Computed properties of Ca2Bi2AlBO8 (Cm)

Ca2Bi2AlBO8 was modelled from BaBiBO4 (C2/m) by replacing Ba by Ca, then replacing 50% of the B by Al in an ordered pattern.

Method
Our DFT code relaxed the cell in r2SCAN, with our DFT code's soft PAW datasets, plane waves to 500 eV, Gaussian smearing of 0.02 eV. That geometry also served for the hybrid HSE06 (our DFT code). A copy was also relaxed with PBEsol (our DFT code).

Computing times, on virtual CPUs of a shared AMD EPYC server
Method | k-points | One run
r2SCAN (our DFT code) | 6×6×4 | 2.2 min on 1 CPU
PBEsol (our DFT code) | 6×6×4 | 68 s on 1 CPU
r2SCAN+D3(BJ) (our DFT code) | 6×6×4 | 1.7 min on 1 CPU
r2SCAN-L (VASP) | 6×6×4 | not given
HSE06 (our DFT code) | 3×3×2 | 72 s on 1 CPU
HISS (our DFT code) | 3×3×2 | 84 s on 1 CPU
HSE06+BSE (VASP) | 5×5×4 | not given
One run is the wall time to compute the 14-atom cell from scratch, at fixed geometry with those k-points, plus any analysis of its bands, orbitals and charges, which differs between methods. The time of a method with +BSE in its name includes its semilocal bands and screening, but not the run whose gap it borrows.

A machine-learned potential finds that this structure, once disturbed, distorts and gains at least 19 meV per atom. Spin-orbit coupling is left out of the properties listed below, though the crystal holds Bi.

Properties
Property | r2SCAN | HSE06 | PBEsol
Band gap (eV) | 3.29 | 4.23 | 2.83
Formation energy (eV/atom) | −2.384 | n/a | −2.252
Volume per atom (Å³) | 14.06 | n/a | 13.75
Mean electronic permittivity | 4.01 | n/a | 4.50

In r2SCAN the gap is indirect; the valence edge is mainly O p; the conduction edge is mainly Bi p. Excitons were added by the Bethe-Salpeter equation (HSE06+BSE, in VASP), on PBEsol bands moved rigidly to the gap of HSE06. In tests, such excitons' binding energies lay up to 35% above those of published calculations. The ions are held still. In a polar crystal their screening weakens the real binding, at times severalfold if it is well under 1 eV. The equation's k-mesh and limited bands can put its refractive index 5% off, or 10% near the absorption edge. HSE06's gap is often 1 to 3 eV too narrow in a wide-gap crystal, and about 1 eV in a thin film, which puts the excitons too low by as much, and an index up to 15% too high. In HSE06+BSE, the lowest direct exciton's binding energy is 0.64 eV, the lowest bright exciton's energy is 3.84 eV and the mean refractive index at 589 nm is 2.19. The binding energy counts from the smallest direct gap, and that exciton is bright.

Stability
At 0 K, r2SCAN finds it unstable, with imaginary vibration at the zone centre (down to 184i cm⁻¹).

Structure
The crystal is monoclinic (Cm). Its primitive cell in extended XYZ format, in Å:
14
Lattice="5.0029 -2.6419 -0.947 5.0029 2.6419 -0.947 -1.8998 0 7.8055" pbc="T T T"
Al -0.06 0 5.409
B 8.521 0 0.53
O 8.46 0 4.454
O 9.57 0 -0.364
O 1.353 0 6.56
O 4.455 0 6.58
O 5.275 -1.207 3.616
O 3.023 1.418 1.913
O 3.023 -1.418 1.913
O 5.275 1.207 3.616
Ca 1.632 0 0.662
Ca 6.393 0 5.395
Bi 4.856 0 1.898
Bi 3.073 0 5.111

Al has 4 O at 1.70 to 1.82 Å; B has 3 O at 1.38 to 1.39 Å.